Al5NPAs3 (Imm2)

This crystal was built from Ga5NPAs3 (Imm2; itself made from GaAs by substitution) by replacing Ga by Al.

Method
VASP relaxed the cell in HSE06, with PBE PAW potentials (N, Al, P, As), a 520 eV cutoff, Gaussian smearing of 0.02 eV, 25% exact exchange screened at 0.2 1/Å, and energies, forces and stresses corrected to twice the k-points along each axis by r2SCAN's change. A copy was also relaxed with r2SCAN (VASP) and the machine-learned potential MACE-MPA-0.

Computing times, on virtual CPUs of a shared Intel Xeon server
Method | k-points | One run
HSE06 (VASP) | 3×3×3 | 4.5 min on 8 CPUs
r2SCAN (VASP) | 7×7×7 | 7.6 min on 2 CPUs
TASK (VASP) | 7×7×7 | 12 min on 1 CPU
mBJ (VASP) | 7×7×7 | 71 min on 1 CPU
MACE-MPA-0 | n/a | under 1 s on 1 CPU
One run is the wall time to compute the 10-atom cell from scratch, at fixed geometry with those k-points, plus any analysis of its bands, orbitals and charges, which differs between methods. Semilocal runs correct the energies, forces and stresses of HSE06 (VASP) for a coarse k-mesh, and a single run's time leaves them out.

The formation energy's elemental references include orthorhombic P. The HSE06 k-mesh is coarse, which can put its gap about 0.1 eV off.

Structure
Orthorhombic, Imm2 (No. 44), with a = 3.815 Å, b = 3.815 Å, c = 26.296 Å
N 2b (1/2, 0, 0.0507)
P 2b (1/2, 0, 0.2444)
Al 2a (0, 0, 0.0216), 2a (0, 0, 0.5799), 2a (0, 0, 0.1916), 2a (0, 0, 0.7971), 2a (0, 0, 0.4098)
As 2b (0, 1/2, 0.1359), 2b (0, 1/2, 0.3535), 2b (1/2, 0, 0.4655)

Stability
At 0 K, MACE-MPA-0 finds no imaginary vibration in a supercell of 40 atoms.

Properties
Property | HSE06 | r2SCAN | MACE-MPA-0
Band gap (eV) | 1.76 | 1.40 | n/a
Formation energy (eV/atom) | −0.625 | −0.650 | −0.523
Volume per atom (Å³) | 19.13 | 19.18 | 19.65
Bulk modulus (GPa) | n/a | n/a | 92
Harmonic-mean electron mass (m_e) | n/a | 0.247 | n/a
Harmonic-mean hole mass (m_e) | n/a | 0.32 | n/a

In HSE06 the gap is direct; the valence edge is mainly As p.